Relaxed structures: Be4B

The amount of Zn in Be4B was varied, by putting it in place of one Be atom (11-fold site) in cells of 50, 20 and 10 atoms. In each cell the atoms and the lattice relaxed.

Be4B (P4/nmm), relaxed in WC (GPAW):
{"group": "P4/nmm", "origin": 2, "cell": {"a": 3.348, "c": 7.037}, "sites": [["B", "2c", 0.25, 0.25, 0.8314], ["Be", "2a", 0.25, 0.75, 0], ["Be", "2c", 0.25, 0.25, 0.5188], ["Be", "4f", 0.25, 0.75, 0.3037]]}

Be4B (P4/nmm), relaxed in r2SCAN+D4 (our DFT code):
{"group": "P4/nmm", "origin": 2, "cell": {"a": 3.334, "c": 7.005}, "sites": [["B", "2c", 0.25, 0.25, 0.8312], ["Be", "2a", 0.25, 0.75, 0], ["Be", "2c", 0.25, 0.25, 0.5193], ["Be", "4f", 0.25, 0.75, 0.3044]]}

Be4B (P4/nmm), relaxed in HSE06 (our DFT code):
{"group": "P4/nmm", "origin": 2, "cell": {"a": 3.339, "c": 7.0}, "sites": [["B", "2c", 0.25, 0.25, 0.8301], ["Be", "2a", 0.25, 0.75, 0], ["Be", "2c", 0.25, 0.25, 0.5209], ["Be", "4f", 0.25, 0.75, 0.3038]]}

Be4B (P4/nmm), relaxed in HSEsol (our DFT code):
{"group": "P4/nmm", "origin": 2, "cell": {"a": 3.331, "c": 6.984}, "sites": [["B", "2c", 0.25, 0.25, 0.83], ["Be", "2a", 0.25, 0.75, 0], ["Be", "2c", 0.25, 0.25, 0.5209], ["Be", "4f", 0.25, 0.75, 0.3039]]}

Zn substituting for Be (11-fold site) in Be4B (P4/nmm), 2.5% Zn, relaxed in r2SCAN (our DFT code):
50
Lattice="0 0 7.0544 3.3765 6.7116 0 -6.7506 3.3546 0" pbc="T T T"
Be 0 3.351 0.006
Be -1.687 5.033 0.003
Be -3.375 6.716 0.006
B -4.981 3.356 1.137
B 1.607 6.71 1.137
B -1.673 3.354 1.192
B 1.688 3.356 1.193
B -1.701 6.713 1.192
Be -1.747 1.679 2.143
Be 0.005 3.349 2.148
Be -3.345 3.364 2.138
Be -4.996 5.035 2.144
Be -1.687 5.033 2.15
Be 1.622 5.031 2.144
Be -3.379 6.717 2.148
Be -0.029 6.702 2.138
Be -1.627 8.387 2.143
Zn 0 0 2.192
Be -4.968 3.355 3.435
Be -1.675 3.354 3.396
Be 1.688 3.356 3.397
Be -1.7 6.712 3.396
Be 1.594 6.711 3.435
Be -3.375 1.677 3.669
Be 0.005 1.736 3.695
Be -3.365 5.029 3.665
Be -0.009 5.037 3.665
Be -3.379 8.33 3.695
Be 0 0 4.87
Be -1.694 1.675 4.909
Be -3.35 3.356 4.917
Be -0.005 3.367 4.923
Be -5.049 5.029 4.912
Be -1.687 5.033 4.906
Be 1.675 5.038 4.912
Be -3.369 6.699 4.923
Be -0.024 6.71 4.917
Be -1.68 8.391 4.909
B 0.003 1.676 5.85
B -3.377 8.391 5.85
B -3.375 1.677 5.86
B -3.367 5.036 5.865
B -0.007 5.03 5.865
Be 0 0 6.984
Be -1.695 1.672 7.05
Be -3.352 3.356 7.046
Be -0.022 6.711 7.046
Be -1.679 8.394 7.05
Be -5.054 5.034 7.052
Be 1.679 5.032 7.052

Zn substituting for Be (11-fold site) in Be4B (P4/nmm), 2.5% Zn, relaxed in PBEsol (our DFT code):
50
Lattice="0 0 7.0325 3.3653 6.6894 0 -6.7274 3.3431 0" pbc="T T T"
Be 0.001 3.339 0.006
Be -1.681 5.016 0.003
Be -3.363 6.693 0.006
B -4.965 3.345 1.133
B 1.603 6.688 1.133
B -1.667 3.342 1.188
B 1.683 3.345 1.19
B -1.695 6.69 1.188
Be -1.744 1.673 2.133
Be 0.005 3.337 2.139
Be -3.334 3.353 2.13
Be -4.976 5.018 2.135
Be -1.681 5.016 2.141
Be 1.614 5.014 2.135
Be -3.367 6.695 2.139
Be -0.028 6.679 2.13
Be -1.618 8.36 2.133
Zn 0 0 2.185
Be -4.95 3.344 3.428
Be -1.668 3.342 3.387
Be 1.683 3.345 3.387
Be -1.694 6.691 3.387
Be 1.588 6.689 3.428
Be -3.364 1.672 3.656
Be 0.005 1.731 3.682
Be -3.353 5.011 3.652
Be -0.009 5.021 3.652
Be -3.367 8.301 3.682
Be 0 0 4.857
Be -1.688 1.669 4.896
Be -3.337 3.345 4.904
Be -0.004 3.356 4.91
Be -5.031 5.013 4.899
Be -1.681 5.016 4.893
Be 1.669 5.02 4.899
Be -3.358 6.676 4.91
Be -0.025 6.688 4.904
Be -1.674 8.363 4.896
B -3.364 1.672 5.842
B 0.003 1.67 5.831
B -3.355 5.019 5.848
B -0.007 5.014 5.848
B -3.365 8.362 5.831
Be 0 0 6.965
Be -1.688 1.668 7.027
Be -3.338 3.344 7.024
Be -5.037 5.018 7.029
Be 1.674 5.014 7.029
Be -0.024 6.688 7.024
Be -1.674 8.365 7.027

Zn substituting for Be (11-fold site) in Be4B (P4/nmm), 2.5% Zn, relaxed in r2SCAN+D4 (our DFT code):
50
Lattice="0 0 7.0343 3.3671 6.6933 0 -6.7319 3.3454 0" pbc="T T T"
Be 0 3.341 0.006
Be -1.682 5.019 0.003
Be -3.365 6.697 0.006
B -4.967 3.347 1.134
B 1.602 6.692 1.134
B -1.668 3.344 1.188
B 1.684 3.347 1.19
B -1.697 6.694 1.188
Be -1.742 1.675 2.138
Be 0.005 3.34 2.143
Be -3.336 3.355 2.133
Be -4.982 5.022 2.139
Be -1.682 5.019 2.144
Be 1.617 5.017 2.139
Be -3.37 6.699 2.143
Be -0.029 6.684 2.133
Be -1.623 8.364 2.138
Zn 0 0 2.186
Be -4.955 3.346 3.426
Be -1.67 3.345 3.387
Be 1.684 3.347 3.388
Be -1.695 6.694 3.387
Be 1.59 6.693 3.426
Be -3.366 1.673 3.658
Be 0.005 1.732 3.683
Be -3.355 5.015 3.653
Be -0.009 5.023 3.653
Be -3.37 8.307 3.683
Be 0 0 4.856
Be -1.689 1.67 4.894
Be -3.34 3.347 4.902
Be -0.004 3.358 4.909
Be -5.035 5.015 4.897
Be -1.682 5.019 4.891
Be 1.67 5.024 4.897
Be -3.36 6.681 4.909
Be -0.025 6.692 4.902
Be -1.675 8.368 4.894
B -3.366 1.673 5.843
B 0.003 1.671 5.833
B -3.357 5.022 5.849
B -0.007 5.016 5.849
B -3.367 8.368 5.833
Be 0 0 6.964
Be -1.691 1.668 7.03
Be -3.342 3.346 7.026
Be -5.039 5.021 7.031
Be 1.675 5.018 7.031
Be -0.022 6.692 7.026
Be -1.674 8.371 7.03

Zn substituting for Be (11-fold site) in Be4B (P4/nmm), 2.5% Zn, relaxed in HSE06 (our DFT code):
50
Lattice="0 0 7.0325 3.375 6.7037 0 -6.748 3.3508 0" pbc="T T T"
Be 0.001 3.347 0.007
Be -1.687 5.027 0.004
Be -3.374 6.708 0.007
B -4.971 3.353 1.142
B 1.598 6.702 1.142
B -1.67 3.35 1.197
B 1.688 3.352 1.198
B -1.703 6.705 1.197
Be -1.758 1.678 2.131
Be 0.006 3.339 2.138
Be -3.339 3.363 2.127
Be -4.982 5.031 2.132
Be -1.687 5.027 2.14
Be 1.609 5.024 2.132
Be -3.379 6.715 2.138
Be -0.034 6.692 2.127
Be -1.615 8.377 2.131
Zn 0 0 2.182
Be -1.671 3.349 3.375
Be -4.958 3.352 3.412
Be 1.688 3.352 3.376
Be -1.702 6.706 3.375
Be 1.585 6.703 3.412
Be -3.374 1.675 3.67
Be 0.006 1.74 3.697
Be -3.362 5.023 3.665
Be -0.011 5.031 3.665
Be -3.379 8.315 3.697
Be 0 0 4.854
Be -1.694 1.671 4.897
Be -3.347 3.352 4.906
Be -0.006 3.364 4.914
Be -5.046 5.02 4.901
Be -1.687 5.027 4.894
Be 1.673 5.034 4.901
Be -3.367 6.691 4.914
Be -0.026 6.702 4.906
Be -1.679 8.384 4.897
B -3.374 1.675 5.833
B 0.003 1.673 5.823
B -3.365 5.03 5.839
B -0.008 5.024 5.839
B -3.376 8.381 5.823
Be 0 0 6.956
Be -1.695 1.669 7.028
Be -3.348 3.351 7.024
Be -5.053 5.027 7.03
Be 1.68 5.027 7.03
Be -0.025 6.703 7.024
Be -1.678 8.386 7.028

Zn substituting for Be (11-fold site) in Be4B (P4/nmm), 2.5% Zn, relaxed in HSEsol (our DFT code):
50
Lattice="0 0 7.0136 3.3653 6.6866 0 -6.7283 3.3422 0" pbc="T T T"
Be 0.001 3.338 0.006
Be -1.682 5.014 0.003
Be -3.364 6.69 0.006
B -4.961 3.344 1.141
B 1.598 6.685 1.141
B -1.666 3.341 1.194
B 1.683 3.343 1.195
B -1.697 6.687 1.194
Be -1.749 1.673 2.126
Be 0.006 3.332 2.133
Be -3.331 3.354 2.122
Be -4.972 5.017 2.127
Be -1.682 5.014 2.135
Be 1.609 5.011 2.127
Be -3.369 6.697 2.133
Be -0.032 6.675 2.122
Be -1.615 8.356 2.126
Zn 0 0 2.177
Be -4.947 3.343 3.402
Be -1.667 3.34 3.366
Be 1.683 3.343 3.367
Be -1.696 6.688 3.366
Be 1.584 6.686 3.402
Be -3.364 1.671 3.659
Be 0.005 1.732 3.685
Be -3.353 5.01 3.655
Be -0.01 5.018 3.655
Be -3.368 8.297 3.685
Be 0 0 4.843
Be -1.688 1.667 4.883
Be -3.338 3.344 4.892
Be -0.006 3.354 4.899
Be -5.032 5.008 4.887
Be -1.682 5.014 4.88
Be 1.669 5.021 4.887
Be -3.358 6.674 4.899
Be -0.025 6.685 4.892
Be -1.675 8.362 4.883
B -3.364 1.671 5.817
B 0.003 1.669 5.807
B -3.355 5.017 5.823
B -0.008 5.011 5.823
B -3.366 8.36 5.807
Be 0 0 6.942
Be -1.689 1.665 7.009
Be -3.339 3.343 7.006
Be -5.038 5.015 7.011
Be 1.675 5.014 7.011
Be -0.024 6.686 7.006
Be -1.674 8.364 7.009

Zn substituting for Be (11-fold site) in Be4B (P4/nmm), 6.25% Zn, relaxed in r2SCAN (our DFT code):
20
Lattice="3.4227 3.374 0 3.4227 -3.374 0 -3.4227 0 -7.097" pbc="T T T"
B -1.647 0 -5.951
B 1.647 0 -5.951
Be 0 0 -4.968
Be 1.711 -1.687 -4.938
Zn 3.423 0 -4.871
Be 1.711 1.687 -4.938
Be -1.618 0 -3.636
Be 1.618 0 -3.636
Be 3.423 -1.748 -3.378
Be 3.423 1.748 -3.378
Be 1.711 -1.687 -2.159
Be 3.423 0 -2.178
Be 1.711 1.687 -2.159
Be 0 0 -2.131
B 3.423 -1.686 -1.213
B 3.423 1.686 -1.213
Be 1.711 -1.687 -0.005
Be 0 0 -0.043
Be 3.423 0 -0.026
Be 1.711 1.687 -0.005

Zn substituting for Be (11-fold site) in Be4B (P4/nmm), 6.25% Zn, relaxed in PBEsol (our DFT code):
20
Lattice="3.4097 3.3626 0 3.4097 -3.3626 0 -3.4097 0 -7.0757" pbc="T T T"
B -1.642 0 -5.934
B 1.642 0 -5.934
Be 0 0 -4.956
Be 1.705 -1.681 -4.927
Zn 3.41 0 -4.856
Be 1.705 1.681 -4.927
Be -1.61 0 -3.622
Be 1.61 0 -3.622
Be 3.41 -1.744 -3.369
Be 3.41 1.744 -3.369
Be 3.41 0 -2.171
Be 1.705 -1.681 -2.149
Be 0 0 -2.121
Be 1.705 1.681 -2.149
B 3.41 -1.679 -1.209
B 3.41 1.679 -1.209
Be 1.705 -1.681 -0.007
Be 0 0 -0.04
Be 3.41 0 -0.027
Be 1.705 1.681 -0.007

Zn substituting for Be (11-fold site) in Be4B (P4/nmm), 6.25% Zn, relaxed in r2SCAN+D4 (our DFT code):
20
Lattice="3.4127 3.3648 0 3.4127 -3.3648 0 -3.4127 0 -7.0766" pbc="T T T"
B -1.642 0 -5.934
B 1.642 0 -5.934
Be 0 0 -4.953
Be 1.706 -1.682 -4.923
Zn 3.413 0 -4.857
Be 1.706 1.682 -4.923
Be -1.613 0 -3.624
Be 1.613 0 -3.624
Be 3.413 -1.744 -3.369
Be 3.413 1.744 -3.369
Be 1.706 -1.682 -2.153
Be 3.413 0 -2.173
Be 1.706 1.682 -2.153
Be 0 0 -2.125
B 3.413 -1.681 -1.209
B 3.413 1.681 -1.209
Be 1.706 -1.682 -0.005
Be 0 0 -0.043
Be 3.413 0 -0.026
Be 1.706 1.682 -0.005

Zn substituting for Be (11-fold site) in Be4B (P4/nmm), 6.25% Zn, relaxed in HSE06 (our DFT code):
20
Lattice="3.4265 3.3707 0 3.4265 -3.3707 0 -3.4265 0 -7.077" pbc="T T T"
B -1.644 0 -5.926
B 1.644 0 -5.926
Be 0 0 -4.961
Be 1.713 -1.685 -4.929
Zn 3.427 0 -4.858
Be 1.713 1.685 -4.929
Be -1.611 0 -3.638
Be 1.611 0 -3.638
Be 3.427 -1.751 -3.353
Be 3.427 1.751 -3.353
Be 3.427 0 -2.168
Be 1.713 -1.685 -2.149
Be 0 0 -2.121
Be 1.713 1.685 -2.149
B 3.427 -1.684 -1.219
B 3.427 1.684 -1.219
Be 1.713 -1.685 -0.004
Be 0 0 -0.046
Be 3.427 0 -0.026
Be 1.713 1.685 -0.004

Zn substituting for Be (11-fold site) in Be4B (P4/nmm), 6.25% Zn, relaxed in HSEsol (our DFT code):
20
Lattice="3.4142 3.3614 0 3.4142 -3.3614 0 -3.4142 0 -7.0555" pbc="T T T"
B -1.641 0 -5.905
B 1.641 0 -5.905
Be 1.707 -1.681 -4.914
Be 0 0 -4.944
Be 1.707 1.681 -4.914
Zn 3.414 0 -4.843
Be -1.609 0 -3.628
Be 1.609 0 -3.628
Be 3.414 -1.743 -3.345
Be 3.414 1.743 -3.345
Be 3.414 0 -2.162
Be 1.707 -1.681 -2.143
Be 0 0 -2.116
Be 1.707 1.681 -2.143
B 3.414 -1.68 -1.215
B 3.414 1.68 -1.215
Be 1.707 -1.681 -0.005
Be 0 0 -0.043
Be 3.414 0 -0.026
Be 1.707 1.681 -0.005

Zn substituting for Be (11-fold site) in Be4B (P4/nmm), 12.5% Zn, relaxed in r2SCAN (our DFT code):
10
Lattice="3.4587 0 0 0 3.3725 0 0 0 7.3083" pbc="T T T"
B 1.729 0 1.074
Zn 0 0 2.243
Be 1.729 1.686 2.177
Be 1.729 0 3.648
Be 0 1.686 3.87
Be 0 0 5.117
Be 1.729 1.686 5.128
B 0 1.686 6.066
Be 0 0 7.236
Be 1.729 1.686 7.291

Zn substituting for Be (11-fold site) in Be4B (P4/nmm), 12.5% Zn, relaxed in PBEsol (our DFT code):
10
Lattice="3.4422 0 0 0 3.359 0 0 0 7.2943" pbc="T T T"
B 1.721 0 1.069
Zn 0 0 2.237
Be 1.721 1.679 2.165
Be 1.721 0 3.647
Be 0 1.679 3.862
Be 0 0 5.111
Be 1.721 1.679 5.123
B 0 1.679 6.057
Be 0 0 7.223
Be 1.721 1.679 7.272

Zn substituting for Be (11-fold site) in Be4B (P4/nmm), 12.5% Zn, relaxed in WC (GPAW):
10
Lattice="3.4548 0 0 0 3.3723 0 0 0 7.3252" pbc="T T T"
B 1.727 0 1.074
Zn 0 0 2.244
Be 1.727 1.686 2.17
Be 1.727 0 3.663
Be 0 1.686 3.875
Be 0 0 5.135
Be 1.727 1.686 5.147
B 0 1.686 6.084
Be 0 0 7.255
Be 1.727 1.686 7.304

Zn substituting for Be (11-fold site) in Be4B (P4/nmm), 12.5% Zn, relaxed in r2SCAN+D4 (our DFT code):
10
Lattice="3.4482 0 0 0 3.3632 0 0 0 7.287" pbc="T T T"
B 1.724 0 1.071
Zn 0 0 2.236
Be 1.724 1.682 2.172
Be 1.724 0 3.638
Be 0 1.682 3.858
Be 0 0 5.101
Be 1.724 1.682 5.112
B 0 1.682 6.049
Be 0 0 7.215
Be 1.724 1.682 7.269

Zn substituting for Be (11-fold site) in Be4B (P4/nmm), 12.5% Zn, relaxed in HSE06 (our DFT code):
10
Lattice="3.4708 0 0 0 3.3704 0 0 0 7.2921" pbc="T T T"
B 1.735 0 1.078
Zn 0 0 2.236
Be 1.735 1.685 2.159
Be 1.735 0 3.632
Be 0 1.685 3.882
Be 0 0 5.108
Be 1.735 1.685 5.123
B 0 1.685 6.043
Be 0 0 7.216
Be 1.735 1.685 7.276

Zn substituting for Be (11-fold site) in Be4B (P4/nmm), 12.5% Zn, relaxed in HSEsol (our DFT code):
10
Lattice="3.4562 0 0 0 3.3612 0 0 0 7.2606" pbc="T T T"
B 1.728 0 1.081
Zn 0 0 2.228
Be 1.728 1.681 2.154
Be 1.728 0 3.609
Be 0 1.681 3.86
Be 0 0 5.084
Be 1.728 1.681 5.098
B 0 1.681 6.017
Be 0 0 7.188
Be 1.728 1.681 7.244
